Crystal record: Eu3Zn3Sb4 (I-43d)

The starting structure is that of Nd3Au3Bi4 (I-43d), with Nd replaced by Eu, Bi replaced by Sb, and Au replaced by Zn.

VASP relaxed the atoms and the lattice in PBE+U, with PBE PAW potentials (Zn, Sb, Eu), a 520 eV cutoff, Gaussian smearing of 0.1 eV, U = 6 eV on Eu f and 4×4×4 k-points along the computed cell's own vectors. The spins are collinear and spin–orbit coupling is left out, so no moment has an orbital part. An atom's moment is the part within a sphere round it, so the atoms' moments needn't add up to the cell's. In a test, a search of spin orders like the one below ended with antiparallel spins for three in four known antiferromagnets, and with parallel ones for seven in eight ferromagnets.

Computing times, on virtual CPUs of a shared server
Method | k-points | Work | Runs | Total CPU time
PBE+U (VASP) | 4×4×4 | 1 cell of 20 atoms, relaxed | 7 | 43 h
A total includes any relaxation, mostly from another method's geometry, and further runs for band edges, spin states, other properties or references, whose cells and meshes can differ.

The PBE+U formation energy is against the pure elements, each relaxed by the same method, and has no fitted corrections. In a test on known compounds, such values lay typically 0.05 eV per atom from measured enthalpies, and over 0.18 in one case of ten. It doesn't show whether the crystal is stable against other compounds.

Net spin moment of the 20-atom cell: PBE+U gives 0.00 μB
Formation energy: PBE+U gives −0.642 eV/atom
Volume: PBE+U gives 26.48 Å³ per atom

In PBE+U the state given has antiparallel spins that cancel, and a gap at the computed k-points. Its spins started with sizes of 7 μB on Eu. The crystal was first relaxed from a start with parallel spins, and two other patterns of signs were then tried at that geometry. The lower lay 3 meV per atom of Eu below the first state, so it was relaxed in its turn and is the one given. The first had parallel spins, with a net moment of 42.00 μB for this cell. So small a difference leaves the true order open. The relaxation kept the symmetry of the atoms and their starting spins. Any distortions of under 0.02 Å were then averaged out.

The crystal is cubic (I-43d). Its 20-atom cell in POSCAR format:
Eu3Zn3Sb4
1.0
-5.0969 5.0969 5.0969
5.0969 -5.0969 5.0969
5.0969 5.0969 -5.0969
Zn Sb Eu
6 8 6
Direct
0.375 0.25 0.625
0.125 0.75 0.875
0.25 0.625 0.375
0.75 0.875 0.125
0.625 0.375 0.25
0.875 0.125 0.75
0.6565 0.5 0
0.5 0 0.6565
0 0.6565 0.5
0.8435 0.8435 0.8435
0.5 0 0.1565
0.1565 0.5 0
0 0.1565 0.5
0.3435 0.3435 0.3435
0.875 0.25 0.125
0.625 0.75 0.375
0.25 0.125 0.875
0.75 0.375 0.625
0.125 0.875 0.25
0.375 0.625 0.75

Spin moments in μB, in the same order of atoms:
PBE+U: 0.00 0.00 0.00 0.00 0.00 0.00 0.00 0.00 0.00 0.00 0.00 0.00 0.00 0.00 6.74 6.74 6.74 −6.74 −6.74 −6.74